Ta2Nb3VN6 (P3)

Ta2Nb3VN6 was derived from Ta5VN6 (P-6; itself made from TaN by substitution) by replacing 60% of the Ta by Nb in an ordered pattern.

Method
The geometry is from r2SCAN (VASP, 520 eV cutoff) under symmetry constraints. Values from PBEsol (Quantum ESPRESSO), the machine-learned potential MACE-MPA-0 and LDA (VASP) follow a separate relaxation.

Computing times, on virtual CPUs of a shared Intel Xeon server
Method | k-points | One run
r2SCAN (VASP) | 8×8×6 | not given
r2SCAN (GPAW) | 8×8×6 | 9.4 min on 8 CPUs
PBEsol (Quantum ESPRESSO) | 8×8×6 | not given
LDA (VASP) | 8×8×6 | not given
SCAN (VASP) | 8×8×6 | not given
MACE-MPA-0 | n/a | under 1 s on 1 CPU
One run is the wall time to compute the 12-atom cell from scratch, at fixed geometry with those k-points, plus any analysis of its bands, orbitals and charges, which differs between methods.

The density of states is a broadened average over interpolated bands, and can be 20% or more from the value at the Fermi level itself.

Structure
The crystal is trigonal (P3). Its primitive cell in fractional coordinates:
a, b, c = 5.177, 5.177, 5.74 Å; α, β, γ = 90°, 90°, 120°
N 0.0591 0.331 0.7467
N 0.2719 0.9409 0.7467
N 0.669 0.7281 0.7467
N 0.0567 0.3308 0.2532
N 0.2742 0.9433 0.2532
N 0.6692 0.7258 0.2532
V 0 0 0.5017
Nb 0.6667 0.3333 0.7512
Nb 0 0 0.999
Nb 0.3333 0.6667 0.5008
Ta 0.3333 0.6667 0.9992
Ta 0.6667 0.3333 0.2481

Stability
At 0 K, MACE-MPA-0 finds no imaginary vibration in a supercell of 48 atoms. Its r2SCAN energy of mixing from Ta5VN6 and Nb5VN6 in the P-6 structure is +4 meV/atom.

Properties
Property | r2SCAN | PBEsol | MACE-MPA-0 | LDA
Formation energy (eV/atom) | −1.323 | −1.311 | −0.931 | −1.514
Volume per atom (Å³) | 11.10 | 10.87 | 11.12 | 10.72
Bulk modulus (GPa) | n/a | n/a | 260 | n/a
Density of states within 0.4 eV of E_F (states/eV per atom) | 0.19 | 0.21 | n/a | 0.21

It has no band gap in r2SCAN, and the states at the Fermi level are mainly V d and Nb d.